Relaxed structures: NbWS3Se

In NbWS3Se, one W atom in 4 was replaced by Sb or Ta. All runs used one cell of 24 atoms, in which the atoms and the lattice relaxed.

Sb substituting for W in NbWS3Se (P3m1), 1 in 4, relaxed in PBE+D3(BJ) (VASP):
{"group": "P3m1", "cell": {"a": 6.676, "c": 11.988}, "sites": [["Nb", "1c", "2/3", "1/3", 0.2522], ["Nb", "3d", 0.1673, 0.3347, 0.2522], ["S", "1a", 0, 0, 0.1231], ["S", "1a", 0, 0, 0.3812], ["S", "1c", "2/3", "1/3", 0.6215], ["S", "3d", 0.1795, 0.3589, 0.6131], ["S", "3d", 0.5003, 0.0005, 0.3815], ["S", "3d", 0.5003, 0.0006, 0.1225], ["Sb", "1a", 0, 0, 0.7372], ["Se", "1c", "2/3", "1/3", 0.8821], ["Se", "3d", 0.1764, 0.3527, 0.8878], ["W", "3d", 0.0069, 0.5034, 0.7438]]}

Ta substituting for W in NbWS3Se (P3m1), 1 in 4, relaxed in PBE+D3(BJ) (VASP):
{"group": "P3m1", "cell": {"a": 6.557, "c": 12.107}, "sites": [["Nb", "1c", "2/3", "1/3", 0.2529], ["Nb", "3d", 0.1664, 0.3329, 0.2525], ["S", "1a", 0, 0, 0.1225], ["S", "1a", 0, 0, 0.3823], ["S", "1c", "2/3", "1/3", 0.6181], ["S", "3d", 0.0001, 0.5001, 0.3826], ["S", "3d", 0.1694, 0.3387, 0.6165], ["S", "3d", 0.5001, 0.0003, 0.1228], ["Se", "1c", "2/3", "1/3", 0.8825], ["Se", "3d", 0.1683, 0.3366, 0.8838], ["Ta", "1a", 0, 0, 0.7408], ["W", "3d", 0.0009, 0.5005, 0.7421]]}
